Relaxed structures: WMoSTe3

In WMoSTe3, one S atom in 4 was replaced by P, Cl or As. All runs used one cell of 24 atoms, in which the atoms and the lattice relaxed.

P substituting for S in WMoSTe3 (P3m1), 1 in 4, relaxed in rev-vdW-DF2 (VASP):
{"group": "P3m1", "cell": {"a": 6.9, "c": 13.496}, "sites": [["Mo", "1a", 0, 0, 0.2589], ["Mo", "3d", 0.0004, 0.5002, 0.2593], ["P", "1a", 0, 0, 0.6237], ["S", "3d", 0.0008, 0.5004, 0.6238], ["Te", "1a", 0, 0, 0.8689], ["Te", "1c", "2/3", "1/3", 0.1228], ["Te", "1c", "2/3", "1/3", 0.3959], ["Te", "3d", 0.166, 0.332, 0.3963], ["Te", "3d", 0.1668, 0.3336, 0.1224], ["Te", "3d", 0.5008, 0.0015, 0.8695], ["W", "1c", "2/3", "1/3", 0.7291], ["W", "3d", 0.1665, 0.333, 0.729]]}

Cl substituting for S in WMoSTe3 (P3m1), 1 in 4, relaxed in rev-vdW-DF2 (VASP):
{"group": "P3m1", "cell": {"a": 6.891, "c": 13.677}, "sites": [["Cl", "1a", 0, 0, 0.6253], ["Mo", "1a", 0, 0, 0.2557], ["Mo", "3d", 0, 0.5, 0.2557], ["S", "3d", 0.501, 0.0019, 0.6271], ["Te", "1a", 0, 0, 0.8655], ["Te", "1c", "2/3", "1/3", 0.1207], ["Te", "1c", "2/3", "1/3", 0.3911], ["Te", "3d", 0.1666, 0.3332, 0.1206], ["Te", "3d", 0.1667, 0.3335, 0.3911], ["Te", "3d", 0.5001, 0.0003, 0.874], ["W", "1c", "2/3", "1/3", 0.7347], ["W", "3d", 0.1757, 0.3514, 0.7338]]}

As substituting for S in WMoSTe3 (P3m1), 1 in 4, relaxed in rev-vdW-DF2 (VASP):
{"group": "P3m1", "cell": {"a": 6.914, "c": 13.531}, "sites": [["As", "1a", 0, 0, 0.6143], ["Mo", "1a", 0, 0, 0.2588], ["Mo", "3d", 0.0001, 0.5, 0.2589], ["S", "3d", 0.0003, 0.5002, 0.6256], ["Te", "1a", 0, 0, 0.8664], ["Te", "1c", "2/3", "1/3", 0.1228], ["Te", "1c", "2/3", "1/3", 0.3953], ["Te", "3d", 0.1663, 0.3326, 0.3952], ["Te", "3d", 0.1666, 0.3333, 0.1226], ["Te", "3d", 0.5009, 0.0018, 0.8711], ["W", "1c", "2/3", "1/3", 0.7306], ["W", "3d", 0.1693, 0.3386, 0.7306]]}
